Relaxed structures: Cd2HgCl6

One point defect at a time was put into a sheet of Cd2HgCl6: Cl vacancy (next to 3 Cd); Cd vacancy. The perfect cell has 27 atoms. Its lattice was held, and the atoms relaxed.

A sheet of Cd2HgCl6, relaxed in PBE (VASP):
27
Lattice="2.2209 -11.5625 0 8.9292 7.7096 0 0 0 15.9252" pbc="T T F"
Cl 2.641 -7.486 6.506
Cl 5.564 -4.926 6.527
Cl 1.9 -3.631 6.506
Cl 8.503 -2.363 6.502
Cl 4.824 -1.072 6.527
Cl 1.16 0.223 6.506
Cl 7.763 1.491 6.502
Cl 4.084 2.783 6.527
Cl 7.022 5.345 6.502
Cd 7.789 -4.498 7.947
Cd 7.049 -0.644 7.947
Cd 6.309 3.21 7.947
Hg 1.851 -9.635 7.963
Cd 4.842 -7.063 7.978
Hg 1.11 -5.781 7.963
Cd 4.101 -3.209 7.978
Hg 0.37 -1.927 7.963
Cd 3.361 0.646 7.978
Cl 4.128 -9.198 9.423
Cl 7.067 -6.635 9.398
Cl 3.388 -5.344 9.423
Cl 9.99 -4.076 9.419
Cl 6.326 -2.781 9.398
Cl 2.647 -1.49 9.423
Cl 9.25 -0.222 9.419
Cl 5.586 1.073 9.398
Cl 8.51 3.633 9.419

A neutral Cl vacancy (next to 3 Cd) in a sheet of Cd2HgCl6, 27-atom cell, relaxed in PBE (VASP):
26
Lattice="2.2209 -11.5625 0 8.9292 7.7096 0 0 0 15.9252" pbc="T T F"
Cl 8.42 -2.379 6.259
Cl 7.537 1.538 6.395
Cl 6.83 5.218 6.395
Cl 2.928 -7.556 6.481
Cl 1.959 -3.62 6.532
Cl 1.401 0.395 6.481
Cl 5.455 -4.992 6.597
Cl 4.698 -1.051 6.597
Hg 10.757 -1.93 7.683
Cd 7.771 -4.497 7.766
Cd 7.033 -0.653 7.766
Hg 1.113 -5.793 7.908
Hg 0.368 -1.915 7.908
Cd 4.081 -3.213 8.108
Cd 6.562 3.259 8.102
Cd 4.68 -6.912 8.317
Cd 3.267 0.446 8.317
Cl 9.936 -3.977 9.234
Cl 9.236 -0.334 9.234
Cl 7.069 -6.713 9.312
Cl 6.405 -2.766 9.307
Cl 5.56 1.146 9.312
Cl 4.237 -9.177 9.478
Cl 8.573 3.645 9.59
Cl 3.398 -5.222 9.702
Cl 2.703 -1.599 9.702

A neutral Cd vacancy in a sheet of Cd2HgCl6, 27-atom cell, spin-polarized, relaxed in PBE (VASP):
26
Lattice="2.2209 -11.5625 0 8.9292 7.7096 0 0 0 15.9252" pbc="T T F"
Cl 2.785 -7.639 6.144
Cl 1.978 -3.435 6.144
Cl 5.112 -1.103 6.47
Cl 7.87 1.512 6.499
Cl 4.34 2.918 6.47
Cl 5.804 -4.88 6.565
Cl 8.611 -2.369 6.746
Cl 0.838 0.161 6.682
Cl 7.121 5.391 6.746
Hg 1.289 -5.747 7.214
Cd 4.873 -7.166 7.706
Cd 4.092 -3.101 7.706
Hg 10.717 -1.949 8.102
Cd 6.955 -0.612 8.139
Cd 6.233 3.145 8.139
Hg 9.232 5.781 8.102
Cd 7.656 -4.524 8.403
Cl 3.202 -5.379 8.95
Cl 3.833 -9.063 9.36
Cl 2.423 -1.724 9.36
Cl 9.309 -0.275 9.403
Cl 8.545 3.704 9.403
Cl 6.858 -6.745 9.542
Cl 6.092 -2.757 9.542
Cl 9.796 -4.113 9.728
Cl 6.068 1.166 9.752
